Relaxed structures: Cd2InPN4

In Cd2InPN4, every In atom was replaced by Al, Ga or Tl. Each began in the structure of Cd2InPN4, and the atoms and the lattice relaxed within its symmetry.

Cd2InPN4 (Pmn21), relaxed in HSE06:
{"group": "Pmn2_1", "cell": {"a": 6.471, "b": 5.993, "c": 5.495}, "sites": [["Cd", "4b", 0.2456, 0.8342, 0.0041], ["In", "2a", 0, 0.6364, 0.5041], ["N", "2a", 0, 0.3351, 0.3042], ["N", "2a", 0, 0.5853, 0.8916], ["N", "4b", 0.2115, 0.1942, 0.9107], ["P", "2a", 0, 0.3297, 0.0053]]}

Cd2AlPN4 (Pmn21), relaxed in PBEsol:
{"group": "Pmn2_1", "cell": {"a": 6.121, "b": 5.892, "c": 5.31}, "sites": [["Al", "2a", 0, 0.6406, 0.5037], ["Cd", "4b", 0.247, 0.8321, 0.0044], ["N", "2a", 0, 0.3764, 0.3124], ["N", "2a", 0, 0.5857, 0.8529], ["N", "4b", 0.2307, 0.2017, 0.9257], ["P", "2a", 0, 0.3417, 0.0053]]}

Cd2AlPN4 (Pmn21), relaxed in HSE06:
{"group": "Pmn2_1", "cell": {"a": 6.129, "b": 5.907, "c": 5.301}, "sites": [["Al", "2a", 0, 0.6396, 0.5039], ["Cd", "4b", 0.2473, 0.8313, 0.0032], ["N", "2a", 0, 0.378, 0.3114], ["N", "2a", 0, 0.5844, 0.8526], ["N", "4b", 0.2299, 0.203, 0.9275], ["P", "2a", 0, 0.3425, 0.0054]]}

Cd2GaPN4 (Pmn21), relaxed in PBEsol:
{"group": "Pmn2_1", "cell": {"a": 6.161, "b": 5.936, "c": 5.345}, "sites": [["Cd", "4b", 0.2468, 0.8349, 0.0043], ["Ga", "2a", 0, 0.6374, 0.5044], ["N", "2a", 0, 0.3666, 0.3115], ["N", "2a", 0, 0.5885, 0.8634], ["N", "4b", 0.2262, 0.1997, 0.9209], ["P", "2a", 0, 0.3412, 0.005]]}

Cd2GaPN4 (Pmn21), relaxed in HSE06:
{"group": "Pmn2_1", "cell": {"a": 6.183, "b": 5.949, "c": 5.341}, "sites": [["Cd", "4b", 0.247, 0.8338, 0.0032], ["Ga", "2a", 0, 0.6368, 0.5042], ["N", "2a", 0, 0.3674, 0.3104], ["N", "2a", 0, 0.5869, 0.8636], ["N", "4b", 0.225, 0.2009, 0.9225], ["P", "2a", 0, 0.3414, 0.005]]}

Cd2TlPN4 (Pmn21), relaxed in PBEsol:
{"group": "Pmn2_1", "cell": {"a": 6.594, "b": 5.967, "c": 5.571}, "sites": [["Cd", "4b", 0.2457, 0.8322, 0.0055], ["N", "2a", 0, 0.3199, 0.3015], ["N", "2a", 0, 0.5885, 0.9065], ["N", "4b", 0.2042, 0.1877, 0.9022], ["P", "2a", 0, 0.3253, 0.005], ["Tl", "2a", 0, 0.6404, 0.5062]]}

Cd2TlPN4 (Pmn21), relaxed in HSE06:
{"group": "Pmn2_1", "cell": {"a": 6.588, "b": 5.994, "c": 5.558}, "sites": [["Cd", "4b", 0.2458, 0.833, 0.0044], ["N", "2a", 0, 0.3233, 0.3012], ["N", "2a", 0, 0.5869, 0.9043], ["N", "4b", 0.2046, 0.1905, 0.9049], ["P", "2a", 0, 0.3269, 0.0051], ["Tl", "2a", 0, 0.6384, 0.5056]]}

Cd2GaPN4 (Pmn21), held on the lattice of Cd2InPN4, relaxed in r2SCAN:
{"group": "Pmn2_1", "cell": {"a": 6.474, "b": 6.011, "c": 5.51}, "sites": [["Cd", "4b", 0.2476, 0.8311, 0.0031], ["Ga", "2a", 0, 0.6344, 0.5057], ["N", "2a", 0, 0.3679, 0.3072], ["N", "2a", 0, 0.5892, 0.8633], ["N", "4b", 0.2214, 0.2052, 0.9235], ["P", "2a", 0, 0.3431, 0.0054]]}

Cd2GaPN4 (Pmn21), held on the lattice of Cd2InPN4, relaxed in PBEsol:
{"group": "Pmn2_1", "cell": {"a": 6.456, "b": 5.972, "c": 5.501}, "sites": [["Cd", "4b", 0.2477, 0.8315, 0.0044], ["Ga", "2a", 0, 0.6353, 0.5057], ["N", "2a", 0, 0.3653, 0.3084], ["N", "2a", 0, 0.5917, 0.8643], ["N", "4b", 0.2221, 0.2038, 0.9212], ["P", "2a", 0, 0.3423, 0.005]]}

Cd2GaPN4 (Pmn21), held on the lattice of Cd2InPN4, relaxed in HSE06:
{"group": "Pmn2_1", "cell": {"a": 6.471, "b": 5.993, "c": 5.495}, "sites": [["Cd", "4b", 0.2477, 0.8304, 0.0031], ["Ga", "2a", 0, 0.6341, 0.5058], ["N", "2a", 0, 0.3665, 0.3074], ["N", "2a", 0, 0.5896, 0.8644], ["N", "4b", 0.2208, 0.205, 0.923], ["P", "2a", 0, 0.3424, 0.005]]}
